Relaxed structures: Ag6Cu

Shear strain was applied to Ag6Cu between [100] and [010]. The strain is the decrease of the right angle between them, in hundredths of a radian. Indices refer to the conventional cell of the ordered crystal (C2/m). On the cubic axes of the simpler crystal in which Cu and Ag aren't told apart, [010] is of the type <110> and [100] is of the type <611>. Only the atoms relaxed in the strained cells.

Ag6Cu (C2/m), relaxed in PBEsol (VASP):
{"group": "C2/m", "cell": {"a": 11.992, "b": 2.868, "c": 6.908, "beta": 110.13}, "sites": [["Ag", "4i", 0.0705, 0.5, 0.7267], ["Ag", "4i", 0.1412, 0, 0.4329], ["Ag", "4i", 0.2069, 0.5, 0.14], ["Cu", "2a", 0, 0, 0]]}

Ag6Cu (C2/m), +1.8% shear strain between [100] and [010], relaxed in r2SCAN (VASP):
{"group": "P-1", "cell": {"a": 2.906, "b": 6.196, "c": 6.999, "alpha": 109.31, "beta": 90.35, "gamma": 102.53}, "sites": [["Ag", "2i", 0.1405, 0.282, 0.4344], ["Ag", "2i", 0.2946, 0.5881, 0.8599], ["Ag", "2i", 0.4314, 0.8593, 0.2713], ["Cu", "1a", 0, 0, 0]]}

Ag6Cu (C2/m), +1.8% shear strain between [100] and [010], relaxed in PBEsol (VASP):
{"group": "P-1", "cell": {"a": 2.868, "b": 6.141, "c": 6.908, "alpha": 109.58, "beta": 90.36, "gamma": 102.47}, "sites": [["Ag", "2i", 0.1408, 0.2824, 0.4329], ["Ag", "2i", 0.2935, 0.5863, 0.86], ["Ag", "2i", 0.4313, 0.8591, 0.2733], ["Cu", "1a", 0, 0, 0]]}

Ag6Cu (C2/m), +3.6% shear strain between [100] and [010], relaxed in r2SCAN (VASP):
{"group": "P-1", "cell": {"a": 2.906, "b": 6.171, "c": 6.999, "alpha": 109.31, "beta": 90.71, "gamma": 101.55}, "sites": [["Ag", "2i", 0.1399, 0.2819, 0.4345], ["Ag", "2i", 0.2953, 0.5882, 0.8599], ["Ag", "2i", 0.4333, 0.8593, 0.2711], ["Cu", "1a", 0, 0, 0]]}

Ag6Cu (C2/m), +3.6% shear strain between [100] and [010], relaxed in PBEsol (VASP):
{"group": "P-1", "cell": {"a": 2.868, "b": 6.117, "c": 6.908, "alpha": 109.58, "beta": 90.71, "gamma": 101.49}, "sites": [["Ag", "2i", 0.1403, 0.2823, 0.433], ["Ag", "2i", 0.2939, 0.5863, 0.86], ["Ag", "2i", 0.4329, 0.8592, 0.2732], ["Cu", "1a", 0, 0, 0]]}

Ag6Cu (C2/m), +5.4% shear strain between [100] and [010], relaxed in r2SCAN (VASP):
{"group": "P-1", "cell": {"a": 2.907, "b": 6.147, "c": 6.999, "alpha": 109.31, "beta": 91.06, "gamma": 100.56}, "sites": [["Ag", "2i", 0.1392, 0.2818, 0.4347], ["Ag", "2i", 0.2962, 0.5884, 0.8598], ["Ag", "2i", 0.4352, 0.8595, 0.2709], ["Cu", "1a", 0, 0, 0]]}

Ag6Cu (C2/m), +5.4% shear strain between [100] and [010], relaxed in PBEsol (VASP):
{"group": "P-1", "cell": {"a": 2.869, "b": 6.093, "c": 6.908, "alpha": 109.58, "beta": 91.07, "gamma": 100.5}, "sites": [["Ag", "2i", 0.1397, 0.2822, 0.4332], ["Ag", "2i", 0.2945, 0.5865, 0.8599], ["Ag", "2i", 0.4346, 0.8593, 0.273], ["Cu", "1a", 0, 0, 0]]}
